Relaxed structures: Rb5NaO2Te

One point defect at a time was put into Rb5NaO2Te: Rb vacancy (14-fold site); Rb vacancy (12-fold site); Te vacancy. The perfect cell has 36 atoms. Its lattice was held, and the atoms relaxed.

Rb5NaO2Te (P4/mmm), relaxed in r2SCAN:
{"group": "P4/mmm", "cell": {"a": 5.566, "c": 10.367}, "sites": [["Na", "1b", 0, 0, 0.5], ["O", "2g", 0, 0, 0.2909], ["Rb", "1a", 0, 0, 0], ["Rb", "4i", 0, 0.5, 0.2408], ["Te", "1c", 0.5, 0.5, 0]]}

Rb5NaO2Te (P4/mmm), relaxed in PBEsol:
{"group": "P4/mmm", "cell": {"a": 5.51, "c": 10.281}, "sites": [["Na", "1b", 0, 0, 0.5], ["O", "2g", 0, 0, 0.2889], ["Rb", "1a", 0, 0, 0], ["Rb", "4i", 0, 0.5, 0.2397], ["Te", "1c", 0.5, 0.5, 0]]}

A neutral Rb vacancy (14-fold site) in Rb5NaO2Te (P4/mmm), 36-atom cell, spin-polarized, relaxed in r2SCAN:
{"group": "I4/mmm", "cell": {"a": 11.132, "c": 20.734}, "sites": [["Na", "4d", 0, 0.5, 0.25], ["Na", "4e", 0, 0, 0.256], ["O", "4e", 0, 0, 0.1544], ["O", "4e", 0, 0, 0.3599], ["O", "8g", 0, 0.5, 0.1444], ["Rb", "2b", 0, 0, 0.5], ["Rb", "4c", 0, 0.5, 0], ["Rb", "16n", 0, 0.2353, 0.1114], ["Rb", "16n", 0, 0.2524, 0.3789], ["Te", "8h", 0.2427, 0.2427, 0.5]]}

A neutral Rb vacancy (14-fold site) in Rb5NaO2Te (P4/mmm), 36-atom cell, spin-polarized, relaxed in PBEsol:
{"group": "I4/mmm", "cell": {"a": 11.02, "c": 20.563}, "sites": [["Na", "4d", 0, 0.5, 0.25], ["Na", "4e", 0, 0, 0.2552], ["O", "4e", 0, 0, 0.1524], ["O", "4e", 0, 0, 0.3601], ["O", "8g", 0, 0.5, 0.1433], ["Rb", "2b", 0, 0, 0.5], ["Rb", "4c", 0, 0.5, 0], ["Rb", "16n", 0, 0.2358, 0.1106], ["Rb", "16n", 0, 0.2524, 0.3793], ["Te", "8h", 0.2421, 0.2421, 0.5]]}

A neutral Rb vacancy (12-fold site) in Rb5NaO2Te (P4/mmm), 36-atom cell, spin-polarized, relaxed in r2SCAN:
{"group": "Imm2", "cell": {"a": 11.132, "b": 11.132, "c": 20.734}, "sites": [["Na", "4c", 0.241, 0, 0.4985], ["Na", "4c", 0.2452, 0.5, 0.4999], ["O", "4c", 0.2259, 0.5, 0.8951], ["O", "4c", 0.2456, 0, 0.6019], ["O", "4c", 0.2468, 0.5, 0.3953], ["O", "4c", 0.2491, 0.5, 0.6043], ["Rb", "2a", 0, 0, 0.127], ["Rb", "2a", 0, 0, 0.6322], ["Rb", "2a", 0, 0, 0.8726], ["Rb", "2b", 0, 0.5, 0.1237], ["Rb", "2b", 0, 0.5, 0.3673], ["Rb", "2b", 0, 0.5, 0.6366], ["Rb", "2b", 0, 0.5, 0.8722], ["Rb", "4c", 0.2294, 0, 0.2567], ["Rb", "4c", 0.2498, 0.5, 0.2487], ["Rb", "8e", 0.2398, 0.2504, 0.3696], ["Rb", "8e", 0.2466, 0.2514, 0.6305], ["Te", "4d", 0, 0.2485, 0.7532], ["Te", "4d", 0, 0.2555, 0.2453]]}

A neutral Rb vacancy (12-fold site) in Rb5NaO2Te (P4/mmm), 36-atom cell, spin-polarized, relaxed in PBEsol:
{"group": "Imm2", "cell": {"a": 11.02, "b": 11.02, "c": 20.563}, "sites": [["Na", "4c", 0.2417, 0, 0.498], ["Na", "4c", 0.2437, 0.5, 0.4996], ["O", "4c", 0.2289, 0.5, 0.8942], ["O", "4c", 0.2458, 0, 0.6037], ["O", "4c", 0.2464, 0.5, 0.394], ["O", "4c", 0.249, 0.5, 0.605], ["Rb", "2a", 0, 0, 0.1269], ["Rb", "2a", 0, 0, 0.6305], ["Rb", "2a", 0, 0, 0.8724], ["Rb", "2b", 0, 0.5, 0.1227], ["Rb", "2b", 0, 0.5, 0.3664], ["Rb", "2b", 0, 0.5, 0.6395], ["Rb", "2b", 0, 0.5, 0.8676], ["Rb", "4c", 0.2219, 0, 0.2605], ["Rb", "4c", 0.2498, 0, 0.7491], ["Rb", "8e", 0.2396, 0.2473, 0.3694], ["Rb", "8e", 0.2463, 0.2526, 0.6314], ["Te", "4d", 0, 0.2452, 0.7522], ["Te", "4d", 0, 0.2572, 0.2442]]}

A neutral Te vacancy in Rb5NaO2Te (P4/mmm), 36-atom cell, spin-polarized, relaxed in r2SCAN:
{"group": "I4/mmm", "cell": {"a": 11.132, "c": 20.734}, "sites": [["Na", "8f", 0.25, 0.25, 0.25], ["O", "16m", 0.2487, 0.2487, 0.1444], ["Rb", "8h", 0.2411, 0.2411, 0.5], ["Rb", "16n", 0, 0.2489, 0.3762], ["Rb", "16n", 0, 0.2577, 0.1254], ["Te", "2b", 0, 0, 0.5], ["Te", "4c", 0, 0.5, 0]]}

A neutral Te vacancy in Rb5NaO2Te (P4/mmm), 36-atom cell, spin-polarized, relaxed in PBEsol:
{"group": "I4/mmm", "cell": {"a": 11.02, "c": 20.563}, "sites": [["Na", "8f", 0.25, 0.25, 0.25], ["O", "16m", 0.2487, 0.2487, 0.3567], ["Rb", "8h", 0.2407, 0.2407, 0], ["Rb", "16n", 0, 0.2487, 0.1233], ["Rb", "16n", 0, 0.2587, 0.3746], ["Te", "2a", 0, 0, 0], ["Te", "4c", 0, 0.5, 0]]}
